Relaxed structures: WReS3Se

A uniaxial stress strained a sheet of WReS3Se in its plane, at right angles to a shortest lattice vector. Positive strain is tensile. The atoms and the rest of the lattice relaxed, so that the only stress is the imposed one.

A sheet of WReS3Se, -3% uniaxial strain in its plane, at right angles to a shortest lattice vector, relaxed in PBE (GPAW):
6
Lattice="5.3906 0 0 0 3.3035 0 0 0 16.2864" pbc="T T F"
Se 0.895 1.652 6.444
S 3.581 0 6.737
W 0.08 0 8.228
Re 2.656 1.652 8.226
S 3.579 0 9.728
S 0.888 1.652 9.799

A sheet of WReS3Se, -1.5% uniaxial strain in its plane, at right angles to a shortest lattice vector, relaxed in PBE (GPAW):
6
Lattice="5.4739 0 0 0 3.198 0 0 0 16.2864" pbc="T T F"
Se 0.906 1.599 6.403
S 3.655 0 6.725
W 0.106 0 8.228
Re 2.636 1.599 8.225
S 3.652 0 9.733
S 0.906 1.599 9.848

A sheet of WReS3Se, +1.5% uniaxial strain in its plane, at right angles to a shortest lattice vector, relaxed in PBE (GPAW):
6
Lattice="5.6406 0 0 0 3.1708 0 0 0 16.2864" pbc="T T F"
Se 0.936 1.585 6.418
S 3.772 0 6.746
W 0.11 0 8.226
Re 2.695 1.585 8.224
S 3.769 0 9.71
S 0.94 1.585 9.838

A sheet of WReS3Se, +3% uniaxial strain in its plane, at right angles to a shortest lattice vector, relaxed in PBE (GPAW):
6
Lattice="5.724 0 0 0 3.1606 0 0 0 16.2864" pbc="T T F"
Se 0.952 1.58 6.428
S 3.829 0 6.756
W 0.107 0 8.226
Re 2.729 1.58 8.223
S 3.826 0 9.7
S 0.958 1.58 9.83
